Relaxed structures: ZrHfSe2Te2

In ZrHfSe2Te2, every Hf atom was replaced by V, Mo, Sn or W. Each began in the structure of ZrHfSe2Te2, and the atoms and the lattice relaxed within its symmetry.

ZrHfSe2Te2 (P2/m), relaxed in optB86b-vdW (VASP):
{"group": "P2/m", "cell": {"a": 6.538, "b": 3.834, "c": 6.627, "beta": 92.53}, "sites": [["Hf", "1a", 0, 0, 0], ["Se", "2m", 0.2357, 0, 0.68], ["Te", "2n", 0.2838, 0.5, 0.1767], ["Zr", "1f", 0, 0.5, 0.5]]}

ZrHfSe2Te2 (P2/m), relaxed in vdW-DF3-opt2 (Quantum ESPRESSO):
{"group": "P2/m", "cell": {"a": 6.537, "b": 3.842, "c": 6.643, "beta": 92.74}, "sites": [["Hf", "1a", 0, 0, 0], ["Se", "2m", 0.2328, 0, 0.6807], ["Te", "2n", 0.2822, 0.5, 0.1776], ["Zr", "1f", 0, 0.5, 0.5]]}

ZrVSe2Te2 (P2/m), spin-polarized, relaxed in rVV10 (our DFT code):
{"group": "P2/m", "cell": {"a": 6.462, "b": 3.743, "c": 6.54, "beta": 93.18}, "sites": [["Se", "2m", 0.2412, 0, 0.6909], ["Te", "2n", 0.2772, 0.5, 0.1651], ["V", "1a", 0, 0, 0], ["Zr", "1f", 0, 0.5, 0.5]]}

ZrWSe2Te2 (P2/m), unstable to distortion according to a learned potential, relaxed in r2SCAN+rVV10 (our DFT code):
{"group": "P2/m", "cell": {"a": 6.26, "b": 3.651, "c": 6.621, "beta": 93.39}, "sites": [["Se", "2m", 0.3108, 0, 0.7575], ["Te", "2n", 0.1699, 0.5, 0.2779], ["W", "1a", 0, 0, 0], ["Zr", "1e", 0.5, 0.5, 0]]}

ZrWSe2Te2 (P2/m), unstable to distortion according to a learned potential, relaxed in rVV10 (our DFT code):
{"group": "P2/m", "cell": {"a": 6.333, "b": 3.7, "c": 6.656, "beta": 93.56}, "sites": [["Se", "2m", 0.311, 0, 0.7543], ["Te", "2n", 0.1718, 0.5, 0.2817], ["W", "1a", 0, 0, 0], ["Zr", "1e", 0.5, 0.5, 0]]}

ZrWSe2Te2 (P2/m), unstable to distortion according to a learned potential, relaxed in optB86b-vdW (VASP):
{"group": "P2/m", "cell": {"a": 6.208, "b": 3.627, "c": 6.581, "beta": 93.29}, "sites": [["Se", "2m", 0.312, 0, 0.7506], ["Te", "2n", 0.1708, 0.5, 0.2838], ["W", "1a", 0, 0, 0], ["Zr", "1e", 0.5, 0.5, 0]]}

ZrWSe2Te2 (P2/m), unstable to distortion according to a learned potential, relaxed in vdW-DF3-opt2 (Quantum ESPRESSO):
{"group": "P2/m", "cell": {"a": 6.219, "b": 3.634, "c": 6.582, "beta": 93.48}, "sites": [["Se", "2m", 0.3106, 0, 0.7535], ["Te", "2n", 0.1715, 0.5, 0.2828], ["W", "1a", 0, 0, 0], ["Zr", "1e", 0.5, 0.5, 0]]}

ZrWSe2Te2 (P2/m), unstable to distortion according to a learned potential, relaxed in rev-vdW-DF2 (CP2K):
{"group": "P2/m", "cell": {"a": 6.251, "b": 3.657, "c": 6.658, "beta": 93.77}, "sites": [["Se", "2m", 0.3088, 0, 0.7546], ["Te", "2n", 0.1731, 0.5, 0.2817], ["W", "1a", 0, 0, 0], ["Zr", "1e", 0.5, 0.5, 0]]}

ZrVSe2Te2 (P2/m), held on the lattice of ZrHfSe2Te2, spin-polarized, relaxed in r2SCAN+rVV10 (our DFT code):
{"group": "P2/m", "cell": {"a": 6.588, "b": 3.874, "c": 6.694, "beta": 93.01}, "sites": [["Se", "2m", 0.2228, 0, 0.6874], ["Te", "2n", 0.2623, 0.5, 0.1618], ["V", "1a", 0, 0, 0], ["Zr", "1f", 0, 0.5, 0.5]]}

ZrVSe2Te2 (P2/m), held on the lattice of ZrHfSe2Te2, spin-polarized, relaxed in rVV10 (our DFT code):
{"group": "P2/m", "cell": {"a": 6.583, "b": 3.903, "c": 6.752, "beta": 92.87}, "sites": [["Se", "2m", 0.2273, 0, 0.6888], ["Te", "2n", 0.2659, 0.5, 0.1613], ["V", "1a", 0, 0, 0], ["Zr", "1f", 0, 0.5, 0.5]]}
